Relaxed structures: YIr2

In YIr2, one Ir atom in 16 was replaced by Co, Ni or Cu. All runs used one cell of 24 atoms, in which the atoms and the lattice relaxed.

YIr2 (Fd-3m), relaxed in PBEsol (VASP):
{"group": "Fd-3m", "origin": 2, "cell": {"a": 7.495}, "sites": [["Ir", "16d", 0, 0, 0.5], ["Y", "8a", 0.125, 0.125, 0.125]]}

Co substituting for Ir in YIr2 (Fd-3m), 1 in 16, relaxed in PBEsol (VASP):
{"group": "R-3m", "cell": {"a": 10.608, "c": 12.818}, "sites": [["Co", "3b", 0, 0, 0.5], ["Ir", "9d", 0, 0.5, 0.5], ["Ir", "18f", 0, 0.2501, 0], ["Ir", "18h", 0.0827, 0.1654, 0.6624], ["Y", "6c", 0, 0, 0.1261], ["Y", "18h", 0.0004, 0.5002, 0.1251]]}

Co substituting for Ir in YIr2 (Fd-3m), 1 in 16, relaxed in r2SCAN (VASP):
{"group": "R-3m", "cell": {"a": 10.685, "c": 12.901}, "sites": [["Co", "3b", 0, 0, 0.5], ["Ir", "9d", 0, 0.5, 0.5], ["Ir", "18f", 0, 0.2501, 0], ["Ir", "18h", 0.0827, 0.1654, 0.6622], ["Y", "6c", 0, 0, 0.1262], ["Y", "18h", 0.0006, 0.5003, 0.1252]]}

Ni substituting for Ir in YIr2 (Fd-3m), 1 in 16, relaxed in PBEsol (VASP):
{"group": "R-3m", "cell": {"a": 10.618, "c": 12.809}, "sites": [["Ir", "9d", 0, 0.5, 0.5], ["Ir", "18f", 0, 0.2497, 0], ["Ir", "18h", 0.0825, 0.1651, 0.6643], ["Ni", "3b", 0, 0, 0.5], ["Y", "6c", 0, 0, 0.1256], ["Y", "18h", 0.0006, 0.5003, 0.1251]]}

Ni substituting for Ir in YIr2 (Fd-3m), 1 in 16, relaxed in r2SCAN (VASP):
{"group": "R-3m", "cell": {"a": 10.698, "c": 12.885}, "sites": [["Ir", "9d", 0, 0.5, 0.5], ["Ir", "18f", 0, 0.2496, 0], ["Ir", "18h", 0.0826, 0.1651, 0.6641], ["Ni", "3b", 0, 0, 0.5], ["Y", "6c", 0, 0, 0.1257], ["Y", "18h", 0.0006, 0.5003, 0.1253]]}

Cu substituting for Ir in YIr2 (Fd-3m), 1 in 16, relaxed in PBEsol (VASP):
{"group": "R-3m", "cell": {"a": 10.642, "c": 12.798}, "sites": [["Cu", "3b", 0, 0, 0.5], ["Ir", "9d", 0, 0.5, 0.5], ["Ir", "18f", 0, 0.2491, 0], ["Ir", "18h", 0.0825, 0.1651, 0.6664], ["Y", "6c", 0, 0, 0.1245], ["Y", "18h", 0.0004, 0.5002, 0.8748]]}
